Fe2PtCoNi5 (Cm)

This crystal was derived from Fe2PtNi6 (C2/m) by replacing 16.7% of the Ni by Co in an ordered pattern.

Method
The geometry is from PBEsol (VASP, 450 eV cutoff) under symmetry constraints. Values from the machine-learned potential MACE-MPA-0 follow a separate relaxation.

Computing times, on virtual CPUs of a shared Intel Xeon server
Method | k-points | One run
PBEsol (VASP) | 10×10×5 | 2.7 min on 16 CPUs
MACE-MPA-0 | n/a | under 1 s on 1 CPU
One run is the wall time to compute the 9-atom cell from scratch, at fixed geometry with those k-points, plus any analysis of its bands, orbitals and charges, which differs between methods.

The density of states is a broadened average over interpolated bands, and can be 20% or more from the value at the Fermi level itself. The spins were started parallel, and another order may lie lower.

Structure
data_Fe2PtCoNi5
_symmetry_space_group_name_H-M 'Cm'
_symmetry_Int_Tables_number 8
_cell_length_a 7.9
_cell_length_b 3.553
_cell_length_c 7.538
_cell_angle_alpha 90
_cell_angle_beta 108.12
_cell_angle_gamma 90
loop_
_atom_site_label
_atom_site_fract_x
_atom_site_fract_y
_atom_site_fract_z
Fe1 0.6736 0 0.2329
Fe2 0.3267 0 0.7671
Co1 0.9982 0 0.6588
Ni1 0.0004 0 0.34
Ni2 0.664 0 0.8799
Ni3 0.3358 0 0.1204
Ni4 0.6659 0 0.5531
Ni5 0.3354 0 0.4483
Pt1 0.0001 0 0.9996

Properties
Property | Method and value
Formation energy (eV/atom) | PBEsol gives −0.068, MACE-MPA-0 gives −0.082
Spin moment per atom (μB) | PBEsol gives 1.18
Volume per atom (Å³) | PBEsol gives 11.17, MACE-MPA-0 gives 11.79
Bulk modulus (GPa) | MACE-MPA-0 gives 206
Density of states within 0.4 eV of E_F (states/eV per atom) | PBEsol gives 1.05

It has no band gap in PBEsol.

Stability
At 0 K, MACE-MPA-0 finds no imaginary vibration in a supercell of 36 atoms.